Relaxed structures: Ag2InGaTe4

The Ga and Ag atoms of Ag2InGaTe4 were arranged in different patterns on the sites that they share. All patterns used one cell of 16 atoms with 6 of these sites, and the atoms and the lattice relaxed.

Ag2InGaTe4 (C2), relaxed in PBE (VASP):
{"group": "C2", "cell": {"a": 9.169, "b": 12.68, "c": 6.483, "beta": 135.0}, "sites": [["Ag", "2a", 0, 0, 0], ["Ag", "2b", 0, 0.25, 0.5], ["Ga", "2b", 0, 0.75, 0.5], ["In", "2a", 0, 0.5, 0], ["Te", "4c", 0.2377, 0.8698, 0.9825], ["Te", "4c", 0.2448, 0.6302, 0.507]]}

Ag2InGaTe4 (Fmm2), relaxed in PBE (VASP):
{"group": "Fmm2", "cell": {"a": 9.019, "b": 9.022, "c": 13.096}, "sites": [["Ag", "8b", 0.25, 0.25, 0.25], ["Ga", "4a", 0, 0, 0], ["In", "4a", 0, 0, 0.5], ["Te", "8c", 0, 0.2376, 0.1248], ["Te", "8d", 0.2376, 0, 0.8751]]}
